Relaxed structures: Hf3Zr2S2Se8

The amount of P in a sheet of Hf3Zr2S2Se8 was varied, by putting it in place of one Se atom (site 4 of 8) in cells of 30 and 15 atoms. In each cell the atoms and the in-plane lattice relaxed.

A sheet of Hf3Zr2S2Se8, relaxed in r2SCAN (our DFT code):
15
Lattice="16.3874 -0.0003 0 -0.4323 3.7395 0 0 0 16.2397" pbc="T T F"
Se 8.607 0.995 6.486
Se 11.673 3.244 6.47
Se 15.124 1.749 6.571
Se 5.104 2.485 6.582
S 2.183 0.252 6.829
Hf 9.518 2.995 8.032
Zr 6.474 0.748 8.119
Hf 12.915 1.493 8.069
Zr 0.013 0.001 8.171
Hf 2.997 2.241 8.199
S 10.768 1.245 9.401
Se 4.335 0.501 9.748
Se 7.411 2.751 9.654
Se 13.719 3.481 9.661
Se 0.846 1.993 9.777

A sheet of Hf3Zr2S2Se8, relaxed in PBEsol (our DFT code):
15
Lattice="16.104 -0.0024 0 -0.4253 3.6791 0 0 0 16.2397" pbc="T T F"
Se 8.458 0.978 6.476
Se 11.471 3.19 6.463
Se 14.861 1.718 6.55
Se 5.023 2.445 6.561
S 2.148 0.248 6.802
Hf 9.347 2.945 8.046
Zr 6.358 0.735 8.119
Hf 12.691 1.467 8.076
Zr 0.01 0.001 8.162
Hf 2.943 2.204 8.187
S 10.58 1.223 9.43
Se 7.275 2.705 9.675
Se 13.492 3.424 9.682
Se 4.261 0.493 9.759
Se 0.833 1.96 9.781

A sheet of Hf3Zr2S2Se8, relaxed in HSE06 (our DFT code):
15
Lattice="16.3464 -0.0028 0 -0.4318 3.7353 0 0 0 16.2397" pbc="T T F"
Se 8.581 0.992 6.485
Se 11.646 3.239 6.467
Se 15.096 1.745 6.569
Se 5.098 2.482 6.581
S 2.175 0.251 6.826
Hf 9.487 2.989 8.034
Zr 6.453 0.746 8.119
Hf 12.883 1.489 8.069
Zr 0.011 0.001 8.168
Hf 2.986 2.238 8.199
S 10.741 1.242 9.407
Se 7.383 2.746 9.656
Se 13.694 3.476 9.665
Se 4.329 0.5 9.751
Se 0.839 1.99 9.775

P substituting for Se (site 4 of 8) in a sheet of Hf3Zr2S2Se8, 6.25% P, relaxed in r2SCAN (our DFT code):
30
Lattice="16.3482 0.0095 0 -0.8581 7.4239 0 0 0 16.2397" pbc="T T F"
Se 8.61 0.995 6.523
Se 11.636 3.224 6.497
Se 8.186 4.708 6.527
Se 14.596 5.449 6.508
Se 11.207 6.94 6.496
Se 5.123 2.472 6.561
Se 4.69 6.185 6.567
P 15.043 1.739 6.653
S 2.184 0.253 6.76
S 1.755 3.964 6.758
Zr 16.322 0.059 8.071
Zr 6.453 0.743 8.131
Hf 12.945 1.497 8.083
Hf 2.986 2.227 8.139
Hf 9.511 2.969 8.101
Zr 15.903 3.668 8.069
Zr 6.033 4.464 8.124
Hf 12.458 5.201 8.099
Hf 9.083 6.704 8.1
Hf 2.528 5.933 8.151
S 10.765 1.245 9.468
S 10.327 4.956 9.463
Se 4.298 0.497 9.726
Se 0.865 1.981 9.747
Se 7.376 2.733 9.69
Se 13.725 3.49 9.69
Se 3.872 4.21 9.724
Se 0.401 5.687 9.728
Se 6.948 6.446 9.692
Se 13.3 7.157 9.69

P substituting for Se (site 4 of 8) in a sheet of Hf3Zr2S2Se8, 6.25% P, relaxed in PBEsol (our DFT code):
30
Lattice="16.0538 0.0082 0 -0.8432 7.2999 0 0 0 16.2397" pbc="T T F"
Se 8.456 0.978 6.513
Se 5.038 2.432 6.542
Se 11.427 3.171 6.488
Se 8.038 4.63 6.517
Se 14.325 5.357 6.486
Se 4.613 6.082 6.548
Se 11.005 6.822 6.487
P 14.764 1.708 6.633
S 2.148 0.249 6.729
S 1.727 3.898 6.728
Zr 16.033 0.05 8.057
Zr 6.334 0.729 8.133
Hf 12.709 1.471 8.091
Hf 2.93 2.19 8.13
Hf 9.337 2.919 8.112
Zr 15.62 3.613 8.055
Zr 5.922 4.388 8.128
Hf 12.234 5.114 8.11
Hf 2.481 5.834 8.141
Hf 8.916 6.591 8.112
S 10.575 1.224 9.497
S 10.139 4.872 9.493
Se 4.217 0.487 9.739
Se 0.844 1.947 9.749
Se 7.237 2.686 9.712
Se 13.492 3.432 9.71
Se 3.797 4.139 9.737
Se 0.384 5.591 9.733
Se 6.815 6.337 9.715
Se 13.075 7.039 9.71

P substituting for Se (site 4 of 8) in a sheet of Hf3Zr2S2Se8, 6.25% P, relaxed in HSE06 (our DFT code):
30
Lattice="16.3045 0.0153 0 -0.8532 7.407 0 0 0 16.2397" pbc="T T F"
Se 8.589 0.996 6.522
Se 5.119 2.47 6.547
Se 11.614 3.219 6.502
Se 8.166 4.701 6.526
Se 14.563 5.443 6.512
Se 11.185 6.931 6.503
Se 4.688 6.175 6.552
S 2.165 0.252 6.746
P 15.008 1.743 6.657
S 1.739 3.956 6.745
Zr 16.278 0.062 8.076
Zr 6.434 0.742 8.122
Hf 12.909 1.498 8.105
Hf 2.978 2.224 8.119
Hf 9.482 2.966 8.108
Zr 15.861 3.669 8.079
Zr 6.015 4.454 8.116
Hf 12.425 5.195 8.111
Hf 2.527 5.922 8.132
Hf 9.055 6.69 8.108
S 10.735 1.245 9.485
S 10.3 4.947 9.479
Se 4.287 0.498 9.717
Se 0.864 1.977 9.739
Se 7.343 2.727 9.688
Se 13.704 3.491 9.707
Se 3.862 4.201 9.715
Se 0.405 5.678 9.721
Se 6.916 6.431 9.691
Se 13.284 7.145 9.705

P substituting for Se (site 4 of 8) in a sheet of Hf3Zr2S2Se8, 12.5% P, relaxed in r2SCAN (our DFT code):
15
Lattice="16.3573 0.014 0 -0.4283 3.7046 0 0 0 16.2397" pbc="T T F"
Se 8.65 1 6.529
Se 5.142 2.471 6.499
Se 11.673 3.227 6.554
S 2.157 0.249 6.706
P 15.012 1.735 6.676
Hf 2.984 2.222 8.046
Zr 6.466 0.748 8.08
Hf 9.524 2.978 8.129
Zr 15.893 3.714 8.082
Hf 12.926 1.494 8.178
S 10.74 1.242 9.517
Se 4.286 0.495 9.657
Se 0.88 1.979 9.69
Se 7.349 2.727 9.668
Se 13.752 3.467 9.759

P substituting for Se (site 4 of 8) in a sheet of Hf3Zr2S2Se8, 12.5% P, relaxed in PBEsol (our DFT code):
15
Lattice="16.0157 0.0077 0 -0.4207 3.6391 0 0 0 16.2397" pbc="T T F"
Se 8.488 0.981 6.53
Se 5.053 2.428 6.463
S 2.099 0.243 6.643
P 14.67 1.696 6.646
Se 11.438 3.166 6.567
Hf 2.91 2.18 8.004
Zr 6.326 0.731 8.075
Zr 15.553 3.642 8.05
Hf 12.66 1.464 8.22
Hf 9.326 2.922 8.164
Se 4.176 0.483 9.649
S 10.521 1.216 9.577
Se 0.866 1.944 9.681
Se 7.174 2.673 9.696
Se 13.502 3.405 9.804

P substituting for Se (site 4 of 8) in a sheet of Hf3Zr2S2Se8, 12.5% P, relaxed in HSE06 (VASP):
15
Lattice="16.2805 0.0195 0 -0.425 3.6762 0 0 0 16.2397" pbc="T T F"
Se 8.606 0.995 6.524
Se 5.118 2.454 6.5
Se 11.619 3.206 6.553
S 2.147 0.248 6.711
P 14.937 1.727 6.663
Zr 6.439 0.744 8.085
Hf 2.979 2.207 8.053
Hf 9.477 2.958 8.12
Zr 15.827 3.692 8.086
Hf 12.857 1.486 8.178
S 10.687 1.235 9.514
Se 4.268 0.493 9.66
Se 0.871 1.963 9.696
Se 7.317 2.709 9.671
Se 13.694 3.446 9.753
